Relaxed structures: Zn2PBr

In a sheet of Zn2PBr, every Br atom was replaced by Cl or I. Each began in the structure of Zn2PBr, and the atoms and the in-plane lattice relaxed within its symmetry.

A sheet of Zn2PCl, relaxed in PBEsol (VASP):
4
Lattice="3.9247 0 0 -1.9624 3.3989 0 0 0 16.5693" pbc="T T F"
Zn 1.962 1.133 6.532
P 0 0 6.593
Zn 0 0 8.84
Cl 0 2.266 9.957

A sheet of Zn2PI, relaxed in PBEsol (VASP):
4
Lattice="4.0212 0 0 -2.0106 3.4825 0 0 0 16.7312" pbc="T T F"
Zn 2.011 1.161 6.523
P 0 0 6.565
Zn 0 0 8.813
I 0 2.322 10.289

A sheet of Zn2PI, held on the lattice of Zn2PBr, relaxed in PBEsol (VASP):
4
Lattice="3.9568 0 0 -1.9784 3.4267 0 0 0 16.6332" pbc="T T F"
P 0 0 6.54
Zn 1.978 1.142 6.493
Zn 0 0 8.787
I 0 2.284 10.293
